Relaxed structures: AlVO4

In AlVO4, one Al atom in 8 was replaced by Ge or Cd. All runs used one cell of 48 atoms, in which the atoms and the lattice relaxed.

AlVO4 (F-43m), relaxed in r2SCAN:
{"group": "F-43m", "cell": {"a": 7.95}, "sites": [["Al", "4a", 0, 0, 0], ["O", "16e", 0.1267, 0.1267, 0.8733], ["V", "4d", 0.25, 0.25, 0.75]]}

AlVO4 (F-43m), relaxed in r2SCAN+rVV10:
{"group": "F-43m", "cell": {"a": 7.942}, "sites": [["Al", "4a", 0, 0, 0], ["O", "16e", 0.1267, 0.1267, 0.8733], ["V", "4d", 0.25, 0.25, 0.75]]}

Ge substituting for Al in AlVO4 (F-43m), 1 in 8, spin-polarized, relaxed in r2SCAN:
{"group": "F-43m", "cell": {"a": 15.928}, "sites": [["Al", "4c", 0.25, 0.25, 0.25], ["Al", "24f", 0, 0, 0.2504], ["Ge", "4d", 0.25, 0.25, 0.75], ["O", "16e", 0.1866, 0.1866, 0.3134], ["O", "16e", 0.1875, 0.1875, 0.8125], ["O", "48h", 0.0629, 0.0629, 0.8136], ["O", "48h", 0.0634, 0.0634, 0.3135], ["V", "16e", 0.1239, 0.1239, 0.8761], ["V", "16e", 0.125, 0.125, 0.375]]}

Ge substituting for Al in AlVO4 (F-43m), 1 in 8, spin-polarized, relaxed in PBEsol:
{"group": "F-43m", "cell": {"a": 15.955}, "sites": [["Al", "4c", 0.25, 0.25, 0.25], ["Al", "24f", 0, 0, 0.2504], ["Ge", "4d", 0.25, 0.25, 0.75], ["O", "16e", 0.1866, 0.1866, 0.3134], ["O", "16e", 0.1873, 0.1873, 0.8127], ["O", "48h", 0.063, 0.063, 0.8138], ["O", "48h", 0.0635, 0.0635, 0.3135], ["V", "16e", 0.1239, 0.1239, 0.8761], ["V", "16e", 0.1251, 0.1251, 0.3749]]}

Ge substituting for Al in AlVO4 (F-43m), 1 in 8, spin-polarized, relaxed in r2SCAN+rVV10:
{"group": "F-43m", "cell": {"a": 15.911}, "sites": [["Al", "4c", 0.25, 0.25, 0.25], ["Al", "24f", 0, 0, 0.2504], ["Ge", "4d", 0.25, 0.25, 0.75], ["O", "16e", 0.1867, 0.1867, 0.3133], ["O", "16e", 0.1875, 0.1875, 0.8125], ["O", "48h", 0.0629, 0.0629, 0.8135], ["O", "48h", 0.0634, 0.0634, 0.3135], ["V", "16e", 0.1239, 0.1239, 0.8761], ["V", "16e", 0.125, 0.125, 0.375]]}

Cd substituting for Al in AlVO4 (F-43m), 1 in 8, spin-polarized, relaxed in r2SCAN:
48
Lattice="-0.0055 7.8301 7.8299 -7.9844 7.83 0.0057 -7.9896 0.0004 7.835" pbc="T T T"
Cd -0.005 1.962 1.958
O -9.158 8.035 2.347
O -5.17 5.215 2.969
V -10.059 7.521 3.648
O -6.823 10.174 3.721
V -5.995 4.019 3.847
O -10.744 8.887 4.418
O -4.878 2.966 4.571
O -9.013 6.693 4.735
O -6.943 4.756 5.05
Al -3.793 1.952 5.495
Al -7.979 5.89 5.883
Al -8.008 13.69 5.889
Al -3.788 9.8 6.257
O -12.692 8.655 6.47
O -10.804 10.796 6.541
O -6.983 7.052 6.726
O -9.003 5.06 7.021
O -8.999 12.838 7.047
O -4.878 8.799 7.188
V -13.92 8.104 7.524
V -9.988 11.651 7.758
V -5.998 7.754 7.92
O -6.834 1.577 8.033
V -10.053 4.235 8.107
O -9.023 10.574 8.649
O -11.283 5.289 8.653
O -5.179 6.531 8.764
O -11.112 12.393 8.791
O -13.237 7.333 8.89
O -6.966 8.632 9.005
O -9.155 3.725 9.412
Al -12.196 6.257 9.783
Al -7.994 9.784 9.817
Al -12.2 13.323 9.795
O -7.006 10.975 10.624
O -13.238 12.248 10.693
O -11.113 7.189 10.791
O -11.292 14.297 10.924
O -8.982 8.954 10.992
V -9.995 7.899 11.854
V -13.914 11.479 12.065
O -9.055 6.684 12.583
O -14.961 12.563 12.894
O -10.817 8.771 13.056
O -12.681 10.931 13.115
O -14.975 14.849 14.527
O -10.737 10.695 15.168

Cd substituting for Al in AlVO4 (F-43m), 1 in 8, spin-polarized, relaxed in PBEsol:
48
Lattice="-0.005 7.9023 7.9031 -8.0105 7.9024 0.0048 -8.015 0.0003 7.9078" pbc="T T T"
O -9.211 8.204 2.454
O -5.164 5.138 2.954
V -10.097 7.65 3.748
O -6.835 10.349 3.661
V -6.009 4.021 3.916
O -10.828 8.984 4.535
O -4.908 3.03 4.749
O -9.031 6.844 4.827
O -6.975 4.859 5.034
Al -3.839 1.962 5.644
Al -8.007 5.958 5.929
Al -8.029 13.805 5.932
Al -3.823 9.896 6.234
O -12.766 8.696 6.574
O -10.872 10.835 6.738
O -6.98 7.049 6.84
O -9.057 5.078 7.012
O -9.051 12.902 7.035
O -4.89 8.848 7.155
V -13.962 8.09 7.638
V -10.032 11.79 7.864
V -6.003 7.856 7.971
V -10.085 4.243 8.106
O -6.87 1.468 8.162
O -11.281 5.299 8.725
O -9.05 10.794 8.828
O -11.136 12.628 8.847
O -5.171 6.714 8.913
O -13.241 7.322 8.989
O -6.987 8.808 8.976
O -9.161 3.703 9.378
Cd -8.022 1.983 9.866
Al -12.21 6.227 9.882
Al -8.019 9.875 9.905
Al -12.208 13.535 9.902
O -7.009 10.965 10.832
O -13.233 12.433 10.792
O -11.147 7.14 10.94
O -9.032 8.938 10.984
O -11.287 14.469 11.06
V -10.033 7.949 11.935
V -13.958 11.638 12.125
O -9.072 6.812 12.753
O -15.019 12.712 12.945
O -10.863 8.905 13.068
O -12.766 11.04 13.197
O -14.998 14.892 14.718
O -10.811 10.801 15.23
